Relaxed structures: MgCu2O3

The amount of N in MgCu2O3 was varied, by putting it in place of one O atom (5-fold site) in cells of 24 and 12 atoms. In each cell the atoms and the lattice relaxed.

N substituting for O (5-fold site) in MgCu2O3 (Pmmn), 8.33% N, relaxed in PBEsol (Quantum ESPRESSO):
24
Lattice="-4.0167 -3.1829 0.0269 4.0167 -3.1829 0.0269 0 -0.078 9.2768" pbc="T T T"
O 2.008 -1.674 0.019
O -0.033 -0.383 1.43
Cu 2.008 -3.701 1.498
O 0.033 -3.566 1.457
Cu -2.008 -3.739 1.576
Cu -0.004 -2.673 3.147
Cu 0.004 -5.856 3.174
O 2.008 -2.801 3.201
O -2.008 -2.841 3.272
Mg 2.008 -4.361 4.629
O 0.005 -4.739 4.694
Mg -2.008 -4.404 4.717
O -0.005 -1.556 4.667
O 2.008 -2.855 6.069
Cu 0.023 -5.847 6.239
Cu -0.023 -2.664 6.212
N -2.008 -2.701 6.307
Cu 2.008 -4.137 7.526
Cu -2.008 -3.773 7.834
O -0.114 -3.627 7.878
O 0.114 -0.444 7.851
Mg -0.006 -5.262 9.31
Mg 0.006 -2.079 9.283
O -2.008 -1.724 9.253

N substituting for O (5-fold site) in MgCu2O3 (Pmmn), 8.33% N, relaxed in LDA (CP2K):
24
Lattice="-3.9893 -3.1635 0.0284 3.9893 -3.1635 0.0284 0 -0.0824 9.2175" pbc="T T T"
O 1.995 -1.685 0.019
O -0.028 -0.4 1.425
Cu 1.995 -3.687 1.491
O 0.028 -3.563 1.453
Cu -1.995 -3.726 1.566
Cu -0.004 -2.648 3.128
Cu 0.004 -5.811 3.156
O -1.995 -2.809 3.248
O 1.995 -2.763 3.175
Mg 1.995 -4.307 4.592
O -0.006 -1.528 4.639
O 0.006 -4.691 4.667
Mg -1.995 -4.343 4.686
O 1.995 -2.827 6.038
Cu 0.02 -5.805 6.204
Cu -0.02 -2.641 6.175
N -1.995 -2.677 6.273
Cu 1.995 -4.105 7.495
Cu -1.995 -3.773 7.781
O -0.099 -3.631 7.821
O 0.099 -0.468 7.793
Mg 0.005 -2.101 9.229
O -1.995 -1.741 9.197
Mg -0.005 -5.264 9.257

N substituting for O (5-fold site) in MgCu2O3 (Pmmn), 16.7% N, relaxed in PBEsol (Quantum ESPRESSO):
12
Lattice="0 3.2134 -0.015 3.9658 0 0 0 0.0437 -9.3118" pbc="T T T"
O 0 2.87 -7.89
Cu 1.983 2.714 -7.824
Cu 0 0.552 -6.178
O 1.983 0.398 -6.109
O 0 1.688 -4.678
Mg 1.983 2.065 -4.653
N 1.983 0.428 -3.115
Cu 0 0.648 -3.096
Cu 1.983 2.556 -1.623
O 0 2.867 -1.454
Mg 0 1.178 -0.013
O 1.983 1.535 -0.016

N substituting for O (5-fold site) in MgCu2O3 (Pmmn), 16.7% N, relaxed in r2SCAN (VASP):
12
Lattice="0 3.2035 -0.0068 3.9717 0 0 0 0.0196 -9.3502" pbc="T T T"
Cu 1.986 2.692 -7.85
O 0 2.841 -7.924
Cu 0 0.523 -6.199
O 1.986 0.38 -6.125
O 0 1.68 -4.699
Mg 1.986 2.027 -4.67
N 1.986 0.404 -3.147
Cu 0 0.632 -3.115
Cu 1.986 2.566 -1.607
O 0 2.859 -1.442
Mg 0 1.194 -0.01
O 1.986 1.521 -0.004
